Crystal record: V4GaSn (P4/mmm)

This crystal was modelled from V4GaGe (P4/mmm) by replacing Ge by Sn.

Our DFT code relaxed the cell in r2SCAN, with our DFT code's soft PAW datasets, plane waves to 500 eV, Gaussian smearing of 0.1 eV. A copy was also relaxed with the hybrid HSE06 (our DFT code), PBEsol (our DFT code) and the machine-learned potential SevenNet-l3i5.

Computing times, on virtual CPUs of a shared AMD EPYC server
Method | k-points | One run
r2SCAN (our DFT code) | 11×11×4 | 32 s on 1 CPU
PBEsol (our DFT code) | 11×11×4 | 23 s on 1 CPU
v2-sregTM (VASP) | 11×11×4 | not given
SCAN (GPAW) | 11×11×4 | not given
HSE06 (our DFT code) | 9×9×3 | 43 s on 2 CPUs
SevenNet-l3i5 | n/a | under 1 s on 1 CPU
One run is the wall time to compute the 6-atom cell from scratch, at fixed geometry with those k-points, plus any analysis of its bands, orbitals and charges, which differs between methods.

HSE06 tends to make a metal's bands too wide and its moments too large, so a GGA is often nearer to measurement. The density of states is a broadened average over interpolated bands, and can be 20% or more from the value at the Fermi level itself.

Property | r2SCAN | HSE06 | PBEsol | SevenNet-l3i5
Formation energy (eV/atom) | −0.166 | −0.215 | −0.176 | −0.146
Volume per atom (Å³) | 14.70 | 14.53 | 14.43 | 15.09
Bulk modulus (GPa) | n/a | 173 | 166 | 167
Density of states at E_F (states/eV per atom) | 0.60 | 0.37 | 0.67 | n/a
Shear modulus (GPa) | n/a | 93 | 89 | 50
Debye temperature from elasticity (K) | n/a | 479 | 467 | 359
Highest phonon at Γ (cm⁻¹) | 344 | 359 | 341 | 292

It has no band gap in r2SCAN, and the states at the Fermi level are mainly V d. It has none in HSE06 either.

At 0 K, r2SCAN finds no imaginary vibration at the zone centre.

{"space_group": "P4/mmm (No. 123)", "abc_angstrom": [3.194, 3.194, 8.644], "angles": [90, 90, 90], "sites": [["V", "2g", 0, 0, 0.3059], ["V", "2h", 0.5, 0.5, 0.1728], ["Ga", "1a", 0, 0, 0], ["Sn", "1d", 0.5, 0.5, 0.5]]}